Computed properties of NbV3Fe4Sb4 (P-43m)

This crystal was derived from NbFeSb (F-43m) by replacing 75% of the Nb by V in an ordered pattern.

VASP relaxed the cell in PBEsol, with PBE PAW potentials (V_sv, Fe, Nb_sv, Sb), a 500 eV cutoff, Gaussian smearing of 0.02 eV. A copy was also relaxed with the machine-learned potential PET-OMAD-S.

Computing times, on virtual CPUs of a shared Intel Xeon server
Method | k-points | One run
PBEsol (VASP) | 4×4×4 | 1.8 min on 1 CPU
PET-OMAD-S | n/a | under 1 s on 1 CPU
One run is the wall time to compute the 12-atom cell from scratch, at fixed geometry with those k-points, plus any analysis of its bands, orbitals and charges, which differs between methods.

The properties listed below are for a state with no moment on Fe. The thermal expansion is from quasi-harmonic theory to first order, for the perfect crystal. Against 85 measured crystals, PBEsol's mean coefficient was typically 8% off in insulators and 12% in metals, mostly too low, and one time in ten a quarter off or more. The phonons were computed in supercells, with k-meshes of their own. The learned potential's expansion is only a rough guide: typically 10% off PBEsol's, and at times a third or more.

The crystal is cubic (P-43m). Its primitive cell in extended XYZ format, in Å:
12
Lattice="-5.7691 0 0 0 0 5.7691 0 5.7691 0" pbc="T T T"
Fe -1.427 4.312 4.342
Fe -1.427 1.457 1.427
Fe -4.342 1.457 4.342
Fe -4.342 4.312 1.427
V 0 0 0
V 0 2.885 2.885
V -2.885 2.885 0
Nb -2.885 0 2.885
Sb -2.885 2.885 2.885
Sb -2.885 0 0
Sb 0 0 2.885
Sb 0 2.885 0

Property | Method and value
Band gap (eV) | PBEsol gives 0.20
Formation energy (eV/atom) | PBEsol gives −0.297
Volume per atom (Å³) | PBEsol gives 16.00, PET-OMAD-S gives 16.04
Mean linear thermal expansion coefficient at 300 K (10⁻⁶/K) | PBEsol gives 7.22, PET-OMAD-S gives 7.40

At 0 K, PBEsol finds no imaginary vibration at the zone centre. Its PBEsol energy of mixing from NbFeSb and VFeSb in the F-43m structure is +11 meV/atom.